Relaxed structures: Sc7InN8

The amount of C in Sc7InN8 was varied, by putting it in place of one N atom (site 1 of 3) in cells of 32 and 16 atoms. In each cell the atoms and the lattice relaxed.

Sc7InN8 (C2/m), relaxed in PBE:
{"group": "C2/m", "cell": {"a": 11.118, "b": 6.415, "c": 5.558, "beta": 109.51}, "sites": [["In", "2d", 0, 0.5, 0.5], ["N", "4i", 0.1251, 0, 0.2531], ["N", "4i", 0.1278, 0.5, 0.2407], ["N", "8j", 0.1278, 0.2427, 0.7555], ["Sc", "2c", 0, 0, 0.5], ["Sc", "4f", 0.25, 0.25, 0.5], ["Sc", "4g", 0, 0.2498, 0], ["Sc", "4i", 0.2495, 0, 0.9989]]}

C substituting for N (site 1 of 3) in Sc7InN8 (C2/m), 6.25% C, relaxed in PBE:
32
Lattice="0.0056 -6.4191 0.0091 -5.5733 3.2144 0.001 -1.8436 -3.1932 -10.518" pbc="T T T"
Sc -7.405 -4.784 -10.509
Sc -4.623 -3.188 -10.511
N -3.737 -4.743 -9.258
N -6.426 -3.2 -9.279
N -6.486 -6.393 -9.192
N -3.712 -1.617 -9.238
In -2.756 -6.374 -7.87
Sc -5.559 -4.799 -7.885
Sc -2.779 -3.18 -7.902
Sc -5.545 -1.582 -7.898
N -4.632 -3.202 -6.587
C -1.831 -4.769 -6.548
N -1.832 -1.661 -6.543
N -4.699 0 -6.523
Sc -3.711 -1.61 -5.259
Sc -0.914 -6.425 -5.232
Sc -3.719 -4.813 -5.236
Sc -0.921 -3.202 -5.244
N -2.732 -6.422 -3.971
N -5.587 -4.76 -3.955
N -5.581 -1.645 -3.954
N -2.791 -3.199 -3.908
Sc -1.852 -4.81 -2.618
Sc -4.634 -3.198 -2.61
Sc -1.861 -1.6 -2.618
In -4.636 0.002 -2.618
N -0.915 -6.414 -1.327
N -3.688 -4.76 -1.281
N -0.973 -3.206 -1.264
N -3.688 -1.649 -1.285
Sc -2.781 -3.196 0.002
Sc -5.569 1.614 0.002

C substituting for N (site 1 of 3) in Sc7InN8 (C2/m), 12.5% C, relaxed in PBE:
16
Lattice="1.8777 0.0095 -5.272 0.0102 -6.4348 0.0152 -5.5965 3.2262 0.0072" pbc="T T T"
Sc 1.866 -1.606 -5.256
Sc -0.914 -0.003 -5.256
Sc -0.907 -3.193 -5.248
N 0.01 -4.851 -3.958
N -0.022 -1.542 -3.991
N -2.729 -0.003 -4.014
N -2.789 -3.195 -3.916
Sc 0.944 -6.407 -2.626
Sc -1.832 -4.812 -2.629
Sc -1.863 -1.603 -2.621
In -4.634 0.037 -2.598
N -0.986 -3.224 -1.254
N -3.701 -1.668 -1.273
N -0.927 0.001 -1.337
C -3.712 1.654 -1.291
Sc -5.586 -1.604 0.015
